Relaxed structures: Sn2TiO4

In Sn2TiO4, one Sn atom in 8 was replaced by Si or W. All runs used one cell of 28 atoms, in which the atoms and the lattice relaxed.

Sn2TiO4 (P42/mbc), relaxed in PBEsol (VASP):
{"group": "P4_2/mbc", "cell": {"a": 8.475, "c": 5.918}, "sites": [["O", "8g", 0.1637, 0.3363, 0.25], ["O", "8h", 0.0969, 0.6212, 0], ["Sn", "8h", 0.146, 0.1609, 0], ["Ti", "4d", 0, 0.5, 0.25]]}

Sn2TiO4 (P42/mbc), relaxed in optPBE-vdW (VASP):
{"group": "P4_2/mbc", "cell": {"a": 8.628, "c": 6.01}, "sites": [["O", "8g", 0.1631, 0.3369, 0.25], ["O", "8h", 0.0972, 0.6191, 0], ["Sn", "8h", 0.1469, 0.1623, 0], ["Ti", "4d", 0, 0.5, 0.25]]}

Si substituting for Sn in Sn2TiO4 (P42/mbc), 1 in 8, relaxed in PBEsol (VASP):
28
Lattice="0 0 5.8936 7.9512 0.0757 0 0.0742 8.7942 0" pbc="T T T"
O 2.963 1.101 0
Si 1.31 1.74 0
Sn 5.005 2.946 0
O 7.103 3.509 0
O 0.906 5.377 0
Sn 3.023 5.938 0
Sn 7.032 7.411 0
O 4.853 7.892 0
O 1.393 2.868 1.334
Ti 3.93 0.056 1.492
O 5.257 1.48 1.485
Ti 7.977 4.449 1.464
O 6.71 5.908 1.495
O 2.705 7.387 1.485
O 2.896 0.853 2.947
Sn 6.809 1.395 2.947
Sn 2.815 3.044 2.947
O 7.003 3.598 2.947
O 1.139 5.099 2.947
Sn 5.187 5.854 2.947
Sn 1.201 7.364 2.947
O 5.044 8.041 2.947
Ti 3.93 0.056 4.402
O 5.257 1.48 4.409
Ti 7.977 4.449 4.429
O 6.71 5.908 4.399
O 2.705 7.387 4.409
O 1.393 2.868 4.56

W substituting for Sn in Sn2TiO4 (P42/mbc), 1 in 8, spin-polarized, relaxed in PBEsol (VASP):
28
Lattice="0 0 5.9715 7.6822 0.0112 0 0.0116 9.0218 0" pbc="T T T"
O 2.597 0.855 0
W 1.35 2.188 0
Sn 4.83 3.03 0
O 7.115 3.336 0
O 0.915 5.431 0
Sn 2.997 6.046 0
Sn 6.766 7.515 0
O 4.69 8.049 0
O 4.988 1.487 1.481
Ti 7.657 4.603 1.537
O 6.362 5.972 1.459
O 2.542 7.511 1.504
Ti 3.811 8.96 1.551
O 1.289 2.959 1.67
O 2.78 0.818 2.986
Sn 6.572 1.499 2.986
Sn 3.12 2.987 2.986
O 6.621 3.713 2.986
O 1.01 5.369 2.986
Sn 4.831 5.932 2.986
Sn 1.046 7.576 2.986
O 4.869 8.162 2.986
O 1.289 2.959 4.301
Ti 7.657 4.603 4.435
Ti 3.811 8.96 4.42
O 4.988 1.487 4.491
O 6.362 5.972 4.513
O 2.542 7.511 4.467

W substituting for Sn in Sn2TiO4 (P42/mbc), 1 in 8, spin-polarized, relaxed in optPBE-vdW (VASP):
28
Lattice="0 0 6.0801 7.9477 0.0109 0 0.0116 9.0936 0" pbc="T T T"
O 2.703 0.893 0
W 1.401 2.183 0
Sn 5.065 3.047 0
O 7.356 3.381 0
O 0.934 5.465 0
Sn 3.048 6.085 0
Sn 6.946 7.603 0
O 4.838 8.12 0
O 5.155 1.495 1.507
O 6.605 6.028 1.484
O 2.651 7.579 1.53
Ti 7.921 4.648 1.563
Ti 3.953 9.029 1.584
O 1.305 2.949 1.685
O 2.907 0.824 3.04
Sn 6.753 1.508 3.04
Sn 3.133 3.021 3.04
O 6.873 3.748 3.04
O 1.028 5.404 3.04
Sn 5.064 5.959 3.04
Sn 1.144 7.657 3.04
O 5.014 8.215 3.04
O 1.305 2.949 4.395
Ti 7.921 4.648 4.517
Ti 3.953 9.029 4.496
O 5.155 1.495 4.573
O 6.605 6.028 4.596
O 2.651 7.579 4.55
